Crystal record: Hf2Al (Cmcm)

This crystal was modelled from Ti2Al (Cmcm) by replacing Ti by Hf.

We optimised the atoms and lattice with plane-wave PBEsol in our DFT code, keeping the symmetry. For comparison we relaxed it with the hybrid HSE06 (our DFT code), the machine-learned potential MACE-MPA-0 and r2SCAN (GPAW).

Computing times, on virtual CPUs of a shared AMD EPYC server
Method | k-points | One run
PBEsol (our DFT code) | 12×8×12 | 78 s on 1 CPU
r2SCAN (GPAW) | 12×8×12 | not given
MS-PBEl (VASP) | 12×8×12 | not given
HSE06 (our DFT code) | 10×7×10 | 44 s on 12 CPUs
MACE-MPA-0 | n/a | under 1 s on 1 CPU
One run is the wall time to compute the 6-atom cell from scratch, at fixed geometry with those k-points, plus any analysis of its bands, orbitals and charges, which differs between methods.

HSE06 tends to make a metal's bands too wide and its moments too large, so a GGA is often nearer to measurement. The density of states is a broadened average over interpolated bands, and can be 20% or more from the value at the Fermi level itself.

The crystal is orthorhombic (Cmcm). Its primitive cell in extended XYZ format, in Å:
6
Lattice="3.1375 0 0 0 0 4.9121 1.5687 -7.5762 0" pbc="T T T"
Al 1.569 -1.602 3.684
Al 3.137 -5.974 1.228
Hf 1.569 -6.61 3.684
Hf 3.137 -0.966 1.228
Hf 3.137 -4.059 3.684
Hf 1.569 -3.517 1.228

Property | Method and value
Formation energy (eV/atom) | PBEsol gives −0.248, HSE06 gives −0.247, MACE-MPA-0 gives −0.220, r2SCAN gives −0.262
Volume per atom (Å³) | PBEsol gives 19.46, HSE06 gives 20.17, MACE-MPA-0 gives 19.89, r2SCAN gives 20.00
Bulk modulus (GPa) | PBEsol gives 113, HSE06 gives 113, MACE-MPA-0 gives 110
Density of states at E_F (states/eV per atom) | PBEsol gives 0.79, HSE06 gives 0.52, r2SCAN gives 0.73
Shear modulus (GPa) | PBEsol gives 59, HSE06 gives 64, MACE-MPA-0 gives 44
Debye temperature from elasticity (K) | PBEsol gives 287, HSE06 gives 300, MACE-MPA-0 gives 250

It has no band gap in PBEsol, and the states at the Fermi level are mainly Hf d. It has none in HSE06 either.

A sample of this composition has been made, with a cell that fits I4/mcm (quoted by Maryskevych et al., 2023).

At 0 K, PBEsol finds no imaginary vibration at the zone centre.